Crystal record: MgPdTe4 (P21/c)

This crystal was modelled from MgNiTe4 (P21/c; itself made from NiTe2 by substitution) by replacing Ni by Pd.

The geometry is from PBEsol (VASP, 500 eV cutoff) under symmetry constraints. Values from the machine-learned potential SevenNet-0 follow a separate relaxation.

Computing times, on virtual CPUs of a shared server
Method | k-points | One run
PBEsol (VASP) | 5×5×5 | not given
rSCAN (GPAW) | 5×5×5 | 7.7 min on 8 CPUs
HSE06 (VASP) | 3×3×3 | not given
SevenNet-0 | n/a | under 1 s on 1 CPU
One run is the wall time to compute the 12-atom cell from scratch, at fixed geometry with those k-points, plus any analysis of its bands, orbitals and charges, which differs between methods.

The density of states is a broadened average over interpolated bands, and can be 20% or more from the value at the Fermi level itself.

Property | Method and value
Formation energy (eV/atom) | PBEsol gives −0.386, SevenNet-0 gives −0.434
Volume per atom (Å³) | PBEsol gives 26.35, SevenNet-0 gives 27.05
Bulk modulus (GPa) | SevenNet-0 gives 42
Density of states within 0.4 eV of E_F (states/eV per atom) | PBEsol gives 0.46

It has no band gap in PBEsol, and the states at the Fermi level are mainly Te p and Pd d.

At 0 K, SevenNet-0 finds no imaginary vibration at the zone centre.

The crystal is monoclinic (P21/c). Its primitive cell in extended XYZ format, in Å:
12
Lattice="6.7179 0 -0.0401 0 6.8233 0 -0.0383 0 6.8989" pbc="T T T"
Mg -0.019 3.412 3.449
Mg 0 0 0
Pd 3.359 3.412 -0.02
Pd 3.34 0 3.429
Te 2.654 0.905 5.994
Te 0.888 6.093 2.674
Te 5.811 2.682 0.735
Te 4.007 4.317 4.314
Te 4.026 5.918 0.865
Te 5.792 0.73 4.185
Te 0.868 4.142 6.123
Te 2.673 2.506 2.544